La3FeO6 (R3)

The starting structure is that of BiFeO3 (R3c), with Bi replaced by La and half of the Fe replaced by La in one ordered arrangement.

Method
The geometry is from PBEsol (VASP, 520 eV cutoff) under symmetry constraints. Single-point runs followed with r2SCAN (VASP). Values from the machine-learned potential PET-OMat-S follow a separate relaxation.

Computing times, on virtual CPUs of a shared server
Method | k-points | One run
PBEsol (VASP) | 7×7×7 | 3.8 min on 8 CPUs
r2SCAN (VASP) | 7×7×7 | 9.4 min on 8 CPUs
PET-OMat-S | n/a | under 1 s on 1 CPU
One run is the wall time to compute the 10-atom cell from scratch, at fixed geometry with those k-points, plus any analysis of its bands, orbitals and charges, which differs between methods.

The spins were started parallel, and another order may lie lower.

Properties
Method | Band gap (eV) | Formation energy (eV/atom) | Spin moment per atom (μB) | Volume per atom (Å³)
PBEsol | 0.89 | −2.836 | 0.50 | 14.75
PET-OMat-S | n/a | n/a | n/a | 15.39
r2SCAN | 1.87 | n/a | 0.50 | n/a

In PBEsol the valence edge is mainly O p and Fe d; the conduction edge is mainly Fe d.

Stability
At 0 K, PET-OMat-S finds no imaginary vibration in a supercell of 80 atoms.

Structure
The crystal is trigonal (R3). Its primitive cell in JSON:
{"lattice_angstrom": [[2.9632, 1.7108, 4.8485], [-2.9632, 1.7108, 4.8485], [0.0, -3.4216, 4.8485]], "species": ["O", "O", "O", "O", "O", "O", "Fe", "La", "La", "La"], "fractional": [[0.1031, 0.8644, 0.4027], [0.8644, 0.4027, 0.1031], [0.4027, 0.1031, 0.8644], [0.5545, 0.9553, 0.3404], [0.9553, 0.3404, 0.5545], [0.3404, 0.5545, 0.9553], [0.2203, 0.2203, 0.2203], [0.727, 0.727, 0.727], [0.4923, 0.4923, 0.4923], [0.994, 0.994, 0.994]]}